Relaxed structures: HfTi2MoN4

Hydrostatic pressure was applied to HfTi2MoN4. The atoms and the lattice relaxed at each pressure.

HfTi2MoN4 (P3m1), at 1.5 GPa, relaxed in PBE (GPAW):
{"group": "P3m1", "cell": {"a": 2.967, "c": 10.717}, "sites": [["Hf", "1b", "1/3", "2/3", 0.617], ["Mo", "1a", 0, 0, 0.8811], ["N", "1c", "2/3", "1/3", 0.0045], ["N", "1c", "2/3", "1/3", 0.2488], ["N", "1c", "2/3", "1/3", 0.4879], ["N", "1c", "2/3", "1/3", 0.759], ["Ti", "1a", 0, 0, 0.368], ["Ti", "1b", "1/3", "2/3", 0.1337]]}

HfTi2MoN4 (P3m1), at 3 GPa, relaxed in PBE (GPAW):
{"group": "P3m1", "cell": {"a": 2.962, "c": 10.699}, "sites": [["Hf", "1b", "1/3", "2/3", 0.617], ["Mo", "1a", 0, 0, 0.8812], ["N", "1c", "2/3", "1/3", 0.0046], ["N", "1c", "2/3", "1/3", 0.2488], ["N", "1c", "2/3", "1/3", 0.4878], ["N", "1c", "2/3", "1/3", 0.759], ["Ti", "1a", 0, 0, 0.368], ["Ti", "1b", "1/3", "2/3", 0.1337]]}

HfTi2MoN4 (P3m1), at 4.5 GPa, relaxed in PBE (GPAW):
{"group": "P3m1", "cell": {"a": 2.957, "c": 10.682}, "sites": [["Hf", "1b", "1/3", "2/3", 0.617], ["Mo", "1a", 0, 0, 0.8812], ["N", "1c", "2/3", "1/3", 0.0048], ["N", "1c", "2/3", "1/3", 0.2488], ["N", "1c", "2/3", "1/3", 0.4877], ["N", "1c", "2/3", "1/3", 0.7589], ["Ti", "1a", 0, 0, 0.368], ["Ti", "1b", "1/3", "2/3", 0.1336]]}

HfTi2MoN4 (P3m1), at 6 GPa, relaxed in PBE (GPAW):
{"group": "P3m1", "cell": {"a": 2.952, "c": 10.665}, "sites": [["Hf", "1b", "1/3", "2/3", 0.617], ["Mo", "1a", 0, 0, 0.8812], ["N", "1c", "2/3", "1/3", 0.0049], ["N", "1c", "2/3", "1/3", 0.2488], ["N", "1c", "2/3", "1/3", 0.4876], ["N", "1c", "2/3", "1/3", 0.7589], ["Ti", "1a", 0, 0, 0.368], ["Ti", "1b", "1/3", "2/3", 0.1336]]}
